Crystal record: LaTiRh2Zn (I-4m2)

LaTiRh2Zn was modelled from LaTiPt2Zn (I-4m2) by replacing Pt by Rh.

The geometry is from r2SCAN (our DFT code, 500 eV cutoff) under symmetry constraints. Values from the hybrid HSE06 (our DFT code), PBEsol (our DFT code) and the machine-learned potential SevenNet-l3i5 follow a separate relaxation.

Computing times, on virtual CPUs of a shared AMD EPYC server
Method | k-points | One run
r2SCAN (our DFT code) | 10×10×10 | 53 s on 1 CPU
PBEsol (our DFT code) | 10×10×10 | 47 s on 1 CPU
r2SCAN+rVV10 (our DFT code) | 10×10×10 | 38 s on 1 CPU
OFR2 (VASP) | 10×10×10 | not given
HSE06 (our DFT code) | 8×8×8 | 1.8 min on 6 CPUs
SevenNet-l3i5 | n/a | under 1 s on 1 CPU
PBEsol+DMFT (w2dynamics) | 10×10×10 | not given
One run is the wall time to compute the 5-atom cell from scratch, at fixed geometry with those k-points, plus any analysis of its bands, orbitals and charges, which differs between methods. DMFT's k-points and times are for primitive cells, which can have fewer atoms, and one run covers its bands and all the iterations of its loop.

HSE06 tends to make a metal's bands too wide and its moments too large, so a GGA is often nearer to measurement. The density of states is a broadened average over interpolated bands, and can be 20% or more from the value at the Fermi level itself.

Tetragonal, I-4m2 (No. 119), with a = 4.049 Å, c = 11.557 Å
Ti 2c (0, 1/2, 1/4)
Zn 2d (1/2, 0, 1/4)
La 2a (0, 0, 0)
Rh 4e (0, 0, 0.3840)

Formation energy (eV/atom): r2SCAN gives −0.673, HSE06 gives −0.739, PBEsol gives −0.585, SevenNet-l3i5 gives −0.703
Volume per atom (Å³): r2SCAN gives 18.95, HSE06 gives 18.93, PBEsol gives 18.43, SevenNet-l3i5 gives 19.20
Bulk modulus (GPa): PBEsol gives 123, SevenNet-l3i5 gives 126
Density of states at E_F (states/eV per atom): r2SCAN gives 0.62, HSE06 gives 0.49, PBEsol gives 0.67
Shear modulus (GPa): PBEsol gives 21, SevenNet-l3i5 gives 19
Debye temperature from elasticity (K): PBEsol gives 206, SevenNet-l3i5 gives 198
Highest phonon at Γ (cm⁻¹): r2SCAN gives 252, HSE06 gives 249, PBEsol gives 251, SevenNet-l3i5 gives 223

It has no band gap in r2SCAN, and the states at the Fermi level are mainly Ti d and La d. It has none in HSE06 either. Dynamical mean-field theory (PBEsol+DMFT in w2dynamics; U = 4.5 eV and J = 0.67 eV on Rh d; U = 3.7 eV and J = 0.57 eV on Ti d; no 4f states) describes the paramagnet at 600 K. Such results depend on U and J. The paramagnet is a Fermi liquid. It has a mass enhancement of 1.1 and no large unscreened d moment.

At 0 K, r2SCAN finds no imaginary vibration at the zone centre.